Relaxed structures: Al2B5N6P

Biaxial strain was applied to Al2B5N6P in the (0001) plane. Positive strain is tensile. Indices refer to the conventional cell of the ordered crystal (R3m). The atoms and the rest of the lattice relaxed, so that the only stress is the imposed one.

Al2B5N6P (R3m), -1.5% biaxial strain in the (0001) plane, relaxed in r2SCAN:
{"group": "R3m", "cell": {"a": 2.783, "c": 48.874}, "sites": [["Al", "3a", 0, 0, 0.5658], ["Al", "3a", 0, 0, 0.7191], ["B", "3a", 0, 0, 0.0058], ["B", "3a", 0, 0, 0.1437], ["B", "3a", 0, 0, 0.2815], ["B", "3a", 0, 0, 0.4349], ["B", "3a", 0, 0, 0.8526], ["N", "3a", 0, 0, 0.0373], ["N", "3a", 0, 0, 0.1751], ["N", "3a", 0, 0, 0.4664], ["N", "3a", 0, 0, 0.6046], ["N", "3a", 0, 0, 0.7576], ["N", "3a", 0, 0, 0.8839], ["P", "3a", 0, 0, 0.3218]]}

Al2B5N6P (R3m), -1.5% biaxial strain in the (0001) plane, relaxed in PBEsol:
{"group": "R3m", "cell": {"a": 2.767, "c": 49.075}, "sites": [["Al", "3a", 0, 0, 0.5658], ["Al", "3a", 0, 0, 0.7195], ["B", "3a", 0, 0, 0.0062], ["B", "3a", 0, 0, 0.1437], ["B", "3a", 0, 0, 0.2812], ["B", "3a", 0, 0, 0.4351], ["B", "3a", 0, 0, 0.8523], ["N", "3a", 0, 0, 0.0372], ["N", "3a", 0, 0, 0.175], ["N", "3a", 0, 0, 0.4665], ["N", "3a", 0, 0, 0.6047], ["N", "3a", 0, 0, 0.758], ["N", "3a", 0, 0, 0.8834], ["P", "3a", 0, 0, 0.3215]]}

Al2B5N6P (R3m), -1.5% biaxial strain in the (0001) plane, relaxed in HSE06:
{"group": "R3m", "cell": {"a": 2.773, "c": 48.759}, "sites": [["Al", "3a", 0, 0, 0.5658], ["Al", "3a", 0, 0, 0.7191], ["B", "3a", 0, 0, 0.0058], ["B", "3a", 0, 0, 0.1436], ["B", "3a", 0, 0, 0.2815], ["B", "3a", 0, 0, 0.4349], ["B", "3a", 0, 0, 0.8525], ["N", "3a", 0, 0, 0.0372], ["N", "3a", 0, 0, 0.1751], ["N", "3a", 0, 0, 0.4664], ["N", "3a", 0, 0, 0.6047], ["N", "3a", 0, 0, 0.7578], ["N", "3a", 0, 0, 0.8838], ["P", "3a", 0, 0, 0.3218]]}

Al2B5N6P (R3m), +1.5% biaxial strain in the (0001) plane, relaxed in r2SCAN:
{"group": "R3m", "cell": {"a": 2.868, "c": 48.443}, "sites": [["Al", "3a", 0, 0, 0.2815], ["Al", "3a", 0, 0, 0.4343], ["B", "3a", 0, 0, 0.1471], ["B", "3a", 0, 0, 0.5653], ["B", "3a", 0, 0, 0.7182], ["B", "3a", 0, 0, 0.8563], ["B", "3a", 0, 0, 0.9948], ["N", "3a", 0, 0, 0.1156], ["N", "3a", 0, 0, 0.2426], ["N", "3a", 0, 0, 0.3954], ["N", "3a", 0, 0, 0.5336], ["N", "3a", 0, 0, 0.8247], ["N", "3a", 0, 0, 0.9626], ["P", "3a", 0, 0, 0.6779]]}

Al2B5N6P (R3m), +1.5% biaxial strain in the (0001) plane, relaxed in PBEsol:
{"group": "R3m", "cell": {"a": 2.852, "c": 48.578}, "sites": [["Al", "3a", 0, 0, 0.5657], ["Al", "3a", 0, 0, 0.7189], ["B", "3a", 0, 0, 0.0055], ["B", "3a", 0, 0, 0.1436], ["B", "3a", 0, 0, 0.2815], ["B", "3a", 0, 0, 0.4348], ["B", "3a", 0, 0, 0.8526], ["N", "3a", 0, 0, 0.0372], ["N", "3a", 0, 0, 0.1752], ["N", "3a", 0, 0, 0.4664], ["N", "3a", 0, 0, 0.6048], ["N", "3a", 0, 0, 0.7577], ["N", "3a", 0, 0, 0.884], ["P", "3a", 0, 0, 0.3219]]}

Al2B5N6P (R3m), +1.5% biaxial strain in the (0001) plane, relaxed in HSE06:
{"group": "R3m", "cell": {"a": 2.857, "c": 48.34}, "sites": [["Al", "3a", 0, 0, 0.5657], ["Al", "3a", 0, 0, 0.7186], ["B", "3a", 0, 0, 0.0053], ["B", "3a", 0, 0, 0.1436], ["B", "3a", 0, 0, 0.2817], ["B", "3a", 0, 0, 0.4347], ["B", "3a", 0, 0, 0.8527], ["N", "3a", 0, 0, 0.0373], ["N", "3a", 0, 0, 0.1753], ["N", "3a", 0, 0, 0.4664], ["N", "3a", 0, 0, 0.6047], ["N", "3a", 0, 0, 0.7576], ["N", "3a", 0, 0, 0.8842], ["P", "3a", 0, 0, 0.3221]]}

Al2B5N6P (R3m), +3% biaxial strain in the (0001) plane, relaxed in r2SCAN:
{"group": "R3m", "cell": {"a": 2.91, "c": 48.266}, "sites": [["Al", "3a", 0, 0, 0.2816], ["Al", "3a", 0, 0, 0.4344], ["B", "3a", 0, 0, 0.147], ["B", "3a", 0, 0, 0.5653], ["B", "3a", 0, 0, 0.7182], ["B", "3a", 0, 0, 0.8563], ["B", "3a", 0, 0, 0.9949], ["N", "3a", 0, 0, 0.1155], ["N", "3a", 0, 0, 0.2427], ["N", "3a", 0, 0, 0.3954], ["N", "3a", 0, 0, 0.5337], ["N", "3a", 0, 0, 0.8247], ["N", "3a", 0, 0, 0.9626], ["P", "3a", 0, 0, 0.6778]]}

Al2B5N6P (R3m), +3% biaxial strain in the (0001) plane, relaxed in PBEsol:
{"group": "R3m", "cell": {"a": 2.894, "c": 48.365}, "sites": [["Al", "3a", 0, 0, 0.5657], ["Al", "3a", 0, 0, 0.7186], ["B", "3a", 0, 0, 0.0053], ["B", "3a", 0, 0, 0.1436], ["B", "3a", 0, 0, 0.2816], ["B", "3a", 0, 0, 0.4348], ["B", "3a", 0, 0, 0.8528], ["N", "3a", 0, 0, 0.0373], ["N", "3a", 0, 0, 0.1753], ["N", "3a", 0, 0, 0.4664], ["N", "3a", 0, 0, 0.6048], ["N", "3a", 0, 0, 0.7576], ["N", "3a", 0, 0, 0.8842], ["P", "3a", 0, 0, 0.322]]}

Al2B5N6P (R3m), +3% biaxial strain in the (0001) plane, relaxed in HSE06:
{"group": "R3m", "cell": {"a": 2.899, "c": 48.16}, "sites": [["Al", "3a", 0, 0, 0.5656], ["Al", "3a", 0, 0, 0.7184], ["B", "3a", 0, 0, 0.0051], ["B", "3a", 0, 0, 0.1437], ["B", "3a", 0, 0, 0.2817], ["B", "3a", 0, 0, 0.4347], ["B", "3a", 0, 0, 0.8528], ["N", "3a", 0, 0, 0.0374], ["N", "3a", 0, 0, 0.1753], ["N", "3a", 0, 0, 0.4664], ["N", "3a", 0, 0, 0.6047], ["N", "3a", 0, 0, 0.7575], ["N", "3a", 0, 0, 0.8844], ["P", "3a", 0, 0, 0.3222]]}

Al2B5N6P (R3m), +3% biaxial strain in the (0001) plane, other dimensions held, relaxed in r2SCAN:
{"group": "R3m", "cell": {"a": 2.91, "c": 48.646}, "sites": [["Al", "3a", 0, 0, 0.2816], ["Al", "3a", 0, 0, 0.4344], ["B", "3a", 0, 0, 0.147], ["B", "3a", 0, 0, 0.5652], ["B", "3a", 0, 0, 0.7182], ["B", "3a", 0, 0, 0.8562], ["B", "3a", 0, 0, 0.9949], ["N", "3a", 0, 0, 0.1156], ["N", "3a", 0, 0, 0.2427], ["N", "3a", 0, 0, 0.3954], ["N", "3a", 0, 0, 0.5337], ["N", "3a", 0, 0, 0.8247], ["N", "3a", 0, 0, 0.9626], ["P", "3a", 0, 0, 0.6778]]}

Al2B5N6P (R3m), +3% biaxial strain in the (0001) plane, other dimensions held, relaxed in PBEsol:
{"group": "R3m", "cell": {"a": 2.894, "c": 48.852}, "sites": [["Al", "3a", 0, 0, 0.5656], ["Al", "3a", 0, 0, 0.7187], ["B", "3a", 0, 0, 0.0054], ["B", "3a", 0, 0, 0.1437], ["B", "3a", 0, 0, 0.2816], ["B", "3a", 0, 0, 0.4349], ["B", "3a", 0, 0, 0.8527], ["N", "3a", 0, 0, 0.0372], ["N", "3a", 0, 0, 0.1752], ["N", "3a", 0, 0, 0.4664], ["N", "3a", 0, 0, 0.6048], ["N", "3a", 0, 0, 0.7576], ["N", "3a", 0, 0, 0.8841], ["P", "3a", 0, 0, 0.3221]]}

Al2B5N6P (R3m), +3% biaxial strain in the (0001) plane, other dimensions held, relaxed in HSE06:
{"group": "R3m", "cell": {"a": 2.899, "c": 48.522}, "sites": [["Al", "3a", 0, 0, 0.5656], ["Al", "3a", 0, 0, 0.7185], ["B", "3a", 0, 0, 0.0052], ["B", "3a", 0, 0, 0.1437], ["B", "3a", 0, 0, 0.2817], ["B", "3a", 0, 0, 0.4348], ["B", "3a", 0, 0, 0.8528], ["N", "3a", 0, 0, 0.0374], ["N", "3a", 0, 0, 0.1753], ["N", "3a", 0, 0, 0.4664], ["N", "3a", 0, 0, 0.6046], ["N", "3a", 0, 0, 0.7575], ["N", "3a", 0, 0, 0.8843], ["P", "3a", 0, 0, 0.3222]]}
